Relaxed structures: Mn4RuCo3

In Mn4RuCo3, one Co atom in 12 (site 1 of 2) was replaced by Cu or Zn. All runs used one cell of 32 atoms, in which the atoms and the lattice relaxed.

Mn4RuCo3 (Pmmm), spin-polarized, relaxed in r2SCAN:
{"group": "Pmmm", "cell": {"a": 2.872, "b": 4.098, "c": 8.168}, "sites": [["Co", "1f", 0.5, 0.5, 0], ["Co", "2s", 0.5, 0, 0.2484], ["Mn", "1a", 0, 0, 0], ["Mn", "1c", 0, 0, 0.5], ["Mn", "2r", 0, 0.5, 0.2412], ["Ru", "1h", 0.5, 0.5, 0.5]]}

Mn4RuCo3 (Pmmm), spin-polarized, relaxed in r2SCAN+rVV10:
{"group": "Pmmm", "cell": {"a": 2.863, "b": 4.084, "c": 8.139}, "sites": [["Co", "1f", 0.5, 0.5, 0], ["Co", "2s", 0.5, 0, 0.2485], ["Mn", "1a", 0, 0, 0], ["Mn", "1c", 0, 0, 0.5], ["Mn", "2r", 0, 0.5, 0.2412], ["Ru", "1h", 0.5, 0.5, 0.5]]}

Cu substituting for Co (site 1 of 2) in Mn4RuCo3 (Pmmm), 1 in 12, spin-polarized, relaxed in r2SCAN:
{"group": "Fmmm", "cell": {"a": 8.237, "b": 11.523, "c": 16.425}, "sites": [["Co", "4b", 0, 0, 0.5], ["Co", "8h", 0, 0.2476, 0], ["Co", "16j", 0.25, 0.25, 0.1245], ["Co", "16n", 0.2492, 0, 0.1239], ["Cu", "4a", 0, 0, 0], ["Mn", "16k", 0.25, 0.1246, 0.25], ["Mn", "16m", 0, 0.1248, 0.3793], ["Mn", "16m", 0, 0.1274, 0.1231], ["Mn", "16o", 0.2442, 0.1276, 0.5], ["Ru", "8c", 0, 0.25, 0.25], ["Ru", "8i", 0, 0, 0.2504]]}

Cu substituting for Co (site 1 of 2) in Mn4RuCo3 (Pmmm), 1 in 12, spin-polarized, relaxed in PBEsol:
{"group": "Fmmm", "cell": {"a": 8.096, "b": 11.382, "c": 16.139}, "sites": [["Co", "4b", 0, 0, 0.5], ["Co", "8h", 0, 0.2491, 0], ["Co", "16j", 0.25, 0.25, 0.1239], ["Co", "16n", 0.2497, 0, 0.1236], ["Cu", "4a", 0, 0, 0], ["Mn", "16k", 0.25, 0.1249, 0.25], ["Mn", "16m", 0, 0.1248, 0.3788], ["Mn", "16m", 0, 0.1262, 0.1222], ["Mn", "16o", 0.2482, 0.1258, 0.5], ["Ru", "8c", 0, 0.25, 0.25], ["Ru", "8i", 0, 0, 0.2498]]}

Cu substituting for Co (site 1 of 2) in Mn4RuCo3 (Pmmm), 1 in 12, spin-polarized, relaxed in r2SCAN+rVV10:
{"group": "Fmmm", "cell": {"a": 8.207, "b": 11.486, "c": 16.366}, "sites": [["Co", "4b", 0, 0, 0.5], ["Co", "8h", 0, 0.2476, 0], ["Co", "16j", 0.25, 0.25, 0.1245], ["Co", "16n", 0.2492, 0, 0.1239], ["Cu", "4a", 0, 0, 0], ["Mn", "16k", 0.25, 0.1246, 0.25], ["Mn", "16m", 0, 0.1248, 0.3793], ["Mn", "16m", 0, 0.1274, 0.1231], ["Mn", "16o", 0.2444, 0.1275, 0.5], ["Ru", "8c", 0, 0.25, 0.25], ["Ru", "8i", 0, 0, 0.2503]]}

Zn substituting for Co (site 1 of 2) in Mn4RuCo3 (Pmmm), 1 in 12, spin-polarized, relaxed in r2SCAN:
{"group": "Fmmm", "cell": {"a": 8.259, "b": 11.542, "c": 16.496}, "sites": [["Co", "4b", 0, 0, 0.5], ["Co", "8h", 0, 0.2462, 0], ["Co", "16j", 0.25, 0.25, 0.1247], ["Co", "16n", 0.249, 0, 0.1238], ["Mn", "16k", 0.25, 0.1244, 0.25], ["Mn", "16m", 0, 0.1247, 0.3792], ["Mn", "16m", 0, 0.1287, 0.1249], ["Mn", "16o", 0.2409, 0.129, 0.5], ["Ru", "8c", 0, 0.25, 0.25], ["Ru", "8i", 0, 0, 0.2504], ["Zn", "4a", 0, 0, 0]]}

Zn substituting for Co (site 1 of 2) in Mn4RuCo3 (Pmmm), 1 in 12, spin-polarized, relaxed in PBEsol:
{"group": "Fmmm", "cell": {"a": 8.109, "b": 11.39, "c": 16.172}, "sites": [["Co", "4b", 0, 0, 0.5], ["Co", "8h", 0, 0.2484, 0], ["Co", "16j", 0.25, 0.25, 0.1241], ["Co", "16n", 0.2493, 0, 0.1236], ["Mn", "16k", 0.25, 0.1248, 0.25], ["Mn", "16m", 0, 0.1248, 0.3787], ["Mn", "16m", 0, 0.1269, 0.123], ["Mn", "16o", 0.2468, 0.1264, 0.5], ["Ru", "8c", 0, 0.25, 0.25], ["Ru", "8i", 0, 0, 0.2501], ["Zn", "4a", 0, 0, 0]]}

Zn substituting for Co (site 1 of 2) in Mn4RuCo3 (Pmmm), 1 in 12, spin-polarized, relaxed in r2SCAN+rVV10:
{"group": "Fmmm", "cell": {"a": 8.228, "b": 11.507, "c": 16.434}, "sites": [["Co", "4b", 0, 0, 0.5], ["Co", "8h", 0, 0.2462, 0], ["Co", "16j", 0.25, 0.25, 0.1246], ["Co", "16n", 0.249, 0, 0.1238], ["Mn", "16k", 0.25, 0.1244, 0.25], ["Mn", "16m", 0, 0.1247, 0.3792], ["Mn", "16m", 0, 0.1286, 0.1247], ["Mn", "16o", 0.2411, 0.1288, 0.5], ["Ru", "8c", 0, 0.25, 0.25], ["Ru", "8i", 0, 0, 0.2504], ["Zn", "4a", 0, 0, 0]]}
